BaO4 (C2/c)

The starting structure is a calculated one from the Alexandria database (agm005235851).

r2SCAN: meta-GGA DFT (our DFT code), gave the structure
PBEsol: plane-wave DFT (our DFT code), relaxed for itself
SevenNet-0: machine-learned potential, relaxed for itself

Computing times, on virtual CPUs of a shared AMD EPYC server
Method | k-points | One run
r2SCAN (our DFT code) | 7×7×5 | 72 s on 1 CPU
r2SCAN (VASP) | 7×7×5 | not given
PBEsol (our DFT code) | 7×7×5 | 45 s on 1 CPU
mBEEF (VASP) | 7×7×5 | not given
r2SCAN+rVV10 (VASP) | 7×7×5 | not given
HSE06 (our DFT code) | 4×4×3 | 72 s on 1 CPU
HSE12s (our DFT code) | 4×4×3 | 73 s on 1 CPU
SevenNet-0 | n/a | under 1 s on 1 CPU
One run is the wall time to compute the 10-atom cell from scratch, at fixed geometry with those k-points, plus any analysis of its bands, orbitals and charges, which differs between methods.

The density of states is a broadened average over interpolated bands, and can be 20% or more from the value at the Fermi level itself.

Property | Method and value
Formation energy (eV/atom) | r2SCAN gives −1.112, PBEsol gives −1.138, SevenNet-0 gives −1.155
Volume per atom (Å³) | r2SCAN gives 14.04, PBEsol gives 13.71, SevenNet-0 gives 15.43
Bulk modulus (GPa) | PBEsol gives 55, SevenNet-0 gives 42
Density of states at E_F (states/eV per atom) | r2SCAN gives 1.10, PBEsol gives 1.17
Shear modulus (GPa) | PBEsol gives 14, SevenNet-0 gives 14
Debye temperature from elasticity (K) | PBEsol gives 238, SevenNet-0 gives 243

It has no band gap in r2SCAN, and the states at the Fermi level are mainly O p.

At 0 K, PBEsol finds no imaginary vibration at the zone centre.

The crystal is monoclinic (C2/c). Its primitive cell in JSON:
{"lattice_angstrom": [[2.472, -4.2171, -0.0207], [2.472, 4.2171, -0.0207], [-0.2625, 0.0, 6.7381]], "species": ["O", "O", "O", "O", "O", "O", "O", "O", "Ba", "Ba"], "fractional": [[0.876, 0.2028, 0.1555], [0.124, 0.7972, 0.8445], [0.7972, 0.124, 0.3445], [0.2028, 0.876, 0.6555], [0.6189, 0.5574, 0.5632], [0.3811, 0.4426, 0.4368], [0.4426, 0.3811, 0.9368], [0.5574, 0.6189, 0.0632], [0.8399, 0.1601, 0.75], [0.1601, 0.8399, 0.25]]}